Relaxed structures from a DFT study of Hf on Al's site in Y3Al5O12 (Ia-3d)

They can include metastable forms and reference structures, such as a clean host or a free molecule. Learned potentials proposed many of the starting structures, and made any amorphous part.

A periodic cell (Al19HfO48Y12, charge -1), relaxed in HSE06:
80
Lattice="6.0052 6.0052 -6.0052 6.0052 6.0052 6.0052 6.0052 -6.0052 -6.0052" pbc="T T T"
O 11.623 0.661 -10.139
Al 10.496 0.002 -8.955
O 13.215 2.373 -8.662
O 9.356 1.217 -8.389
Al 12.013 2.992 -7.526
O 8.452 3.379 -7.217
O 7.79 -0.392 -6.625
O 6.672 -4.126 -6.404
O 11.405 1.779 -6.405
O 12.594 4.204 -6.395
Y 15.07 4.505 -6.143
Al 9.002 -1.514 -6.016
Al 11.998 -0.001 -6.005
Y 8.998 1.492 -6.005
Al 9.074 4.486 -6.011
Al 12.024 5.987 -6.013
O 6.653 1.747 -5.644
O 10.213 -0.383 -5.435
O 7.889 5.614 -5.351
O 13.763 6.373 -5.37
O 8.384 -2.65 -4.814
O 14.433 2.639 -4.807
O 9.639 3.346 -4.796
Y 6.009 -2.981 -4.507
Y 12.021 2.987 -4.524
Al 6.064 2.858 -4.435
O 12.384 0.642 -4.266
O 6.368 -0.597 -4.227
O 11.625 5.394 -4.234
O 8.65 1.206 -3.597
O 15.395 4.8 -3.57
O 9.366 7.204 -3.639
O 7.246 3.573 -3.353
O 13.222 8.422 -3.374
O 4.824 2.335 -3.312
Y 10.514 -0.129 -2.959
Y 4.534 0.001 -2.989
Al 7.514 0 -3.018
Al 9.031 2.985 -2.996
Y 7.513 6.005 -2.988
Al 10.503 6.002 -3.021
Y 13.508 6.012 -3.026
O 4.804 -2.398 -2.652
O 13.231 3.628 -2.668
O 10.812 2.442 -2.634
O 8.575 -1.261 -2.448
O 2.663 1.235 -2.44
O 9.371 4.799 -2.405
O 6.405 0.599 -1.787
O 5.654 5.38 -1.781
O 11.635 6.582 -1.809
Y 6.012 3.023 -1.486
Al 12.018 3.063 -1.527
Y 11.886 9.058 -1.508
O 9.574 8.569 -1.268
O 8.347 2.7 -1.194
O 3.612 3.359 -1.214
O 10.076 0.575 -0.658
O 4.237 -0.357 -0.632
O 7.797 6.36 -0.605
O 11.391 4.231 -0.364
Y 3.031 1.502 -0.008
Al 8.869 1.577 0.045
Y 9.034 4.528 -0.005
Al 12.016 6.013 -0.025
Al 9.005 7.508 -0.008
O 5.414 1.786 0.348
O 6.609 4.225 0.386
O 10.236 6.399 0.592
O 11.366 10.069 0.567
O 9.583 2.659 1.228
Al 6.01 2.995 1.496
O 8.711 4.818 2.329
O 4.749 3.564 2.556
Al 7.587 6.058 2.85
Al 2.988 2.982 2.975
Al 8.995 3.016 3.013
Al 9.027 9.025 2.977
O 6.584 5.356 4.057
Hf 5.904 5.898 5.891

A periodic cell (Al19HfO48Y12, charge +1), relaxed in DD-RSH-CAM:
80
Lattice="6.0052 6.0052 -6.0052 6.0052 6.0052 6.0052 6.0052 -6.0052 -6.0052" pbc="T T T"
O 11.644 0.648 -10.098
Al 10.49 -0.001 -8.93
O 13.23 2.424 -8.636
O 9.348 1.212 -8.388
Al 12.005 2.994 -7.509
O 8.424 3.384 -7.21
O 7.79 -0.377 -6.601
O 6.654 -4.09 -6.375
O 11.419 1.783 -6.384
O 12.601 4.202 -6.368
Al 9.001 -1.502 -6.013
Al 6.007 0 -6.007
Y 8.992 1.502 -6.02
Al 9.088 4.483 -6.009
Y 14.917 4.48 -6.043
O 6.615 1.76 -5.648
O 10.208 -0.362 -5.418
O 7.921 5.637 -5.359
O 13.772 6.366 -5.399
O 8.431 -2.63 -4.789
O 14.422 2.641 -4.8
O 9.631 3.343 -4.796
Y 6.043 -2.905 -4.479
Al 6.008 2.923 -4.485
Y 11.998 2.984 -4.506
O 6.368 -0.588 -4.204
O 12.371 0.608 -4.246
O 11.635 5.412 -4.223
O 8.647 1.208 -3.597
O 15.397 4.801 -3.589
O 9.383 7.223 -3.583
O 7.21 3.588 -3.386
O 13.218 8.416 -3.366
O 4.796 2.381 -3.343
Y 10.483 -0.036 -3.103
Al 3.004 -3.003 -3.005
Y 4.503 0.014 -2.987
Al 7.508 0.006 -2.996
Al 3.004 3.003 -3.005
Al 9.009 3.003 -3.004
Al 10.511 5.999 -3.013
Y 13.516 5.991 -3.023
Y 7.533 6.042 -2.906
O 13.223 3.624 -2.665
O 4.799 -2.41 -2.642
O 10.809 2.418 -2.623
O 8.636 -1.218 -2.425
O 2.622 1.204 -2.42
O 9.371 4.798 -2.412
O 6.383 0.593 -1.786
O 5.647 5.397 -1.763
O 11.651 6.594 -1.805
Y 6.02 3.021 -1.503
Al 12.01 3.082 -1.523
Y 11.976 8.911 -1.528
O 8.388 2.664 -1.213
O 3.596 3.365 -1.209
O 9.587 8.635 -1.219
O 4.246 -0.36 -0.61
O 10.098 0.369 -0.65
O 7.81 6.367 -0.591
O 11.404 4.245 -0.361
Hf 0.001 0 -0.001
Al 6.007 0 -0.002
Y 3.103 1.527 0.034
Al 8.929 1.522 0
Y 9.027 4.504 0.012
Al 6.006 6.005 -0.002
Al 9.018 7.506 0.005
O 5.418 1.803 0.36
O 6.6 4.222 0.375
O 11.364 10.097 0.367
O 10.229 6.382 0.592
O 9.594 2.622 1.201
Al 6.013 3.011 1.499
O 8.669 4.793 2.379
O 4.789 3.581 2.628
Al 7.528 6.007 2.921
Al 3.004 3.003 3.001
O 6.374 5.359 4.089

A periodic cell (Al19HfO48Y12, charge -1), relaxed in DD-RSH-CAM:
80
Lattice="6.0052 6.0052 -6.0052 6.0052 6.0052 6.0052 6.0052 -6.0052 -6.0052" pbc="T T T"
O 11.628 0.644 -10.137
Al 10.499 0.002 -8.952
O 13.212 2.387 -8.665
O 9.354 1.212 -8.404
Al 12.01 2.993 -7.526
O 8.474 3.38 -7.217
O 7.791 -0.393 -6.611
O 6.655 -4.125 -6.4
O 11.419 1.78 -6.405
O 12.579 4.2 -6.394
Y 15.079 4.505 -6.158
Al 9.003 -1.513 -6.019
Al 11.998 0.001 -6.005
Y 8.994 1.49 -6.009
Al 9.076 4.488 -6.011
Al 12.024 5.987 -6.012
O 6.64 1.746 -5.646
O 10.211 -0.381 -5.449
O 7.891 5.618 -5.368
O 13.762 6.371 -5.383
O 8.398 -2.651 -4.817
O 14.451 2.646 -4.815
O 9.625 3.344 -4.801
Y 6.01 -2.97 -4.506
Y 12.018 2.984 -4.52
Al 6.065 2.855 -4.433
O 12.383 0.629 -4.267
O 6.364 -0.585 -4.223
O 11.622 5.408 -4.233
O 8.657 1.198 -3.579
O 9.365 7.202 -3.626
O 15.397 4.8 -3.549
O 13.213 8.439 -3.366
O 4.83 2.345 -3.309
O 7.247 3.553 -3.35
Y 4.533 0.005 -2.989
Al 7.511 0 -3.019
Al 9.03 2.982 -2.996
Y 7.52 6.005 -2.977
Al 10.503 5.999 -3.02
Y 13.507 6.006 -3.03
Y 10.516 -0.143 -2.948
O 4.806 -2.412 -2.657
O 13.228 3.615 -2.668
O 10.811 2.463 -2.631
O 8.573 -1.26 -2.464
O 2.668 1.237 -2.46
O 9.367 4.8 -2.419
O 6.404 0.581 -1.788
O 5.659 5.394 -1.782
O 11.636 6.57 -1.812
Y 6.016 3.024 -1.483
Al 12.018 3.065 -1.524
Y 11.87 9.069 -1.507
O 9.559 8.567 -1.268
O 8.356 2.702 -1.189
O 3.599 3.357 -1.212
O 4.236 -0.353 -0.619
O 10.071 0.574 -0.631
O 7.8 6.359 -0.593
O 11.404 4.231 -0.36
Y 3.041 1.508 -0.008
Al 8.866 1.579 0.047
Y 9.035 4.528 -0.003
Al 12.017 6.013 -0.026
Al 9.005 7.506 -0.008
O 5.426 1.789 0.346
O 6.592 4.225 0.386
O 10.236 6.398 0.574
O 11.393 10.065 0.566
O 9.563 2.661 1.23
Al 6.01 2.994 1.493
O 8.713 4.823 2.338
O 4.75 3.549 2.555
Al 7.59 6.059 2.848
Al 2.986 2.981 2.973
Al 8.992 3.016 3.012
Al 9.027 9.025 2.975
O 6.584 5.382 4.053
Hf 5.899 5.893 5.884
